Relaxed structures: CoPtSi2

Hydrostatic pressure was applied to CoPtSi2. The atoms and the lattice relaxed at each pressure.

CoPtSi2 (Pm), relaxed in LDA (SIESTA):
{"group": "Pm", "cell": {"a": 5.242, "b": 3.359, "c": 11.717, "beta": 90.26}, "sites": [["Co", "1a", 0.0037, 0, 0.3971], ["Co", "1a", 0.0088, 0, 0.9034], ["Co", "1a", 0.5014, 0, 0.3458], ["Co", "1b", 0.9929, 0.5, 0.1022], ["Pt", "1a", 0.508, 0, 0.8556], ["Pt", "1b", 0.0031, 0.5, 0.5879], ["Pt", "1b", 0.4927, 0.5, 0.1567], ["Pt", "1b", 0.5056, 0.5, 0.652], ["Si", "1a", 0.1598, 0, 0.2165], ["Si", "1a", 0.172, 0, 0.7172], ["Si", "1a", 0.6723, 0, 0.52], ["Si", "1a", 0.7163, 0, 0.0457], ["Si", "1b", 0.2899, 0.5, 0.9677], ["Si", "1b", 0.3114, 0.5, 0.4377], ["Si", "1b", 0.8235, 0.5, 0.2967], ["Si", "1b", 0.8387, 0.5, 0.7978]]}

CoPtSi2 (Pm), at 3 GPa, relaxed in PBEsol (VASP):
{"group": "Pm", "cell": {"a": 5.228, "b": 3.378, "c": 11.703, "beta": 90.28}, "sites": [["Co", "1a", 0.0042, 0, 0.3975], ["Co", "1a", 0.0093, 0, 0.9035], ["Co", "1a", 0.5018, 0, 0.3458], ["Co", "1b", 0.9923, 0.5, 0.1018], ["Pt", "1a", 0.5086, 0, 0.8556], ["Pt", "1b", 0.0021, 0.5, 0.5889], ["Pt", "1b", 0.4925, 0.5, 0.156], ["Pt", "1b", 0.5044, 0.5, 0.6515], ["Si", "1a", 0.1598, 0, 0.216], ["Si", "1a", 0.1717, 0, 0.717], ["Si", "1a", 0.6723, 0, 0.5206], ["Si", "1a", 0.7146, 0, 0.0458], ["Si", "1b", 0.2916, 0.5, 0.9673], ["Si", "1b", 0.3117, 0.5, 0.4386], ["Si", "1b", 0.8243, 0.5, 0.2964], ["Si", "1b", 0.8388, 0.5, 0.7977]]}

CoPtSi2 (Pm), at 3 GPa, relaxed in LDA (SIESTA):
{"group": "Pm", "cell": {"a": 5.225, "b": 3.34, "c": 11.665, "beta": 90.27}, "sites": [["Co", "1a", 0.0043, 0, 0.3974], ["Co", "1a", 0.0095, 0, 0.9039], ["Co", "1a", 0.502, 0, 0.3453], ["Co", "1b", 0.9924, 0.5, 0.102], ["Pt", "1a", 0.5088, 0, 0.8552], ["Pt", "1b", 0.0025, 0.5, 0.5878], ["Pt", "1b", 0.4921, 0.5, 0.1568], ["Pt", "1b", 0.505, 0.5, 0.652], ["Si", "1a", 0.1589, 0, 0.2166], ["Si", "1a", 0.1713, 0, 0.7175], ["Si", "1a", 0.6717, 0, 0.5196], ["Si", "1a", 0.7157, 0, 0.0456], ["Si", "1b", 0.2903, 0.5, 0.9679], ["Si", "1b", 0.312, 0.5, 0.4376], ["Si", "1b", 0.8237, 0.5, 0.2968], ["Si", "1b", 0.8397, 0.5, 0.7978]]}

CoPtSi2 (Pm), at 6 GPa, relaxed in PBEsol (VASP):
{"group": "Pm", "cell": {"a": 5.211, "b": 3.36, "c": 11.652, "beta": 90.29}, "sites": [["Co", "1a", 0.0049, 0, 0.3978], ["Co", "1a", 0.01, 0, 0.9039], ["Co", "1a", 0.5023, 0, 0.3453], ["Co", "1b", 0.9918, 0.5, 0.1016], ["Pt", "1a", 0.5093, 0, 0.8553], ["Pt", "1b", 0.0014, 0.5, 0.5887], ["Pt", "1b", 0.4919, 0.5, 0.1563], ["Pt", "1b", 0.5037, 0.5, 0.6516], ["Si", "1a", 0.159, 0, 0.216], ["Si", "1a", 0.171, 0, 0.7172], ["Si", "1a", 0.6718, 0, 0.5203], ["Si", "1a", 0.7142, 0, 0.0457], ["Si", "1b", 0.292, 0.5, 0.9674], ["Si", "1b", 0.3124, 0.5, 0.4385], ["Si", "1b", 0.8246, 0.5, 0.2965], ["Si", "1b", 0.8397, 0.5, 0.7977]]}

CoPtSi2 (Pm), at 12 GPa, relaxed in PBEsol (VASP):
{"group": "Pm", "cell": {"a": 5.18, "b": 3.325, "c": 11.559, "beta": 90.31}, "sites": [["Co", "1a", 0.006, 0, 0.3983], ["Co", "1a", 0.0112, 0, 0.9048], ["Co", "1a", 0.5033, 0, 0.3445], ["Co", "1b", 0.991, 0.5, 0.1013], ["Pt", "1a", 0.5106, 0, 0.8548], ["Pt", "1b", 0.0002, 0.5, 0.5882], ["Pt", "1b", 0.4909, 0.5, 0.1567], ["Pt", "1b", 0.5026, 0.5, 0.6518], ["Si", "1a", 0.1576, 0, 0.2161], ["Si", "1a", 0.17, 0, 0.7176], ["Si", "1a", 0.6707, 0, 0.5198], ["Si", "1a", 0.7134, 0, 0.0456], ["Si", "1b", 0.2927, 0.5, 0.9677], ["Si", "1b", 0.3135, 0.5, 0.4384], ["Si", "1b", 0.8251, 0.5, 0.2967], ["Si", "1b", 0.8413, 0.5, 0.7978]]}

CoPtSi2 (Pm), at 12 GPa, relaxed in LDA (SIESTA):
{"group": "Pm", "cell": {"a": 5.178, "b": 3.289, "c": 11.532, "beta": 90.3}, "sites": [["Co", "1a", 0.0058, 0, 0.3982], ["Co", "1a", 0.0112, 0, 0.9052], ["Co", "1a", 0.5033, 0, 0.3441], ["Co", "1b", 0.9911, 0.5, 0.1015], ["Pt", "1a", 0.5108, 0, 0.8546], ["Pt", "1b", 0.0009, 0.5, 0.5873], ["Pt", "1b", 0.4907, 0.5, 0.1574], ["Pt", "1b", 0.5033, 0.5, 0.652], ["Si", "1a", 0.1566, 0, 0.2167], ["Si", "1a", 0.1697, 0, 0.7182], ["Si", "1a", 0.6701, 0, 0.5188], ["Si", "1a", 0.7144, 0, 0.0453], ["Si", "1b", 0.2917, 0.5, 0.9683], ["Si", "1b", 0.3137, 0.5, 0.4376], ["Si", "1b", 0.8247, 0.5, 0.2969], ["Si", "1b", 0.8422, 0.5, 0.7978]]}
